Relaxed structures: FeSb2

One point defect at a time was put into FeSb2: Sb-on-Fe antisite; Fe-on-Sb antisite. The perfect cell has 24 atoms. Its lattice was held, and the atoms relaxed.

A neutral Sb-on-Fe antisite in FeSb2 (I4/mcm), 24-atom cell, spin-polarized, relaxed in PBEsol:
{"group": "I422", "cell": {"a": 8.881, "c": 11.327}, "sites": [["Fe", "2a", 0, 0, 0], ["Fe", "4c", 0, 0.5, 0], ["Fe", "4d", 0, 0.5, 0.25], ["Fe", "4e", 0, 0, 0.2399], ["Sb", "2b", 0, 0, 0.5], ["Sb", "16k", 0.0841, 0.2686, 0.6358], ["Sb", "16k", 0.089, 0.25, 0.1216]]}

A neutral Fe-on-Sb antisite in FeSb2 (I4/mcm), 24-atom cell, spin-polarized, relaxed in PBEsol:
24
Lattice="5.6636 -6.2799 0 -5.6636 0 -6.2799 5.6636 0 -6.2799" pbc="T T T"
Sb 2.887 -4.181 -11.534
Sb 5.71 -5.152 -10.456
Fe 1.591 -3.109 -9.475
Fe 4.396 -3.161 -9.431
Sb 2.758 -5.269 -8.399
Sb -0.047 -1.036 -8.292
Sb 5.664 -4.166 -7.306
Sb -2.822 -2.104 -7.318
Sb 2.777 -2.114 -7.321
Sb 0 -4.025 -7.164
Fe 1.229 -6.246 -6.346
Fe 4.074 -6.239 -6.303
Fe 1.267 -0.011 -6.301
Fe 4.073 -0.055 -6.249
Sb 2.822 -4.178 -5.244
Sb 5.664 -2.07 -5.21
Fe 0 -2.014 -5.154
Sb 5.658 -5.314 -4.235
Sb -2.636 -1.11 -4.222
Sb 2.636 -1.082 -4.25
Fe 1.589 -3.163 -3.099
Fe 4.435 -3.206 -3.106
Sb 0.006 -1.095 -2.174
Sb 2.906 -5.259 -2.129
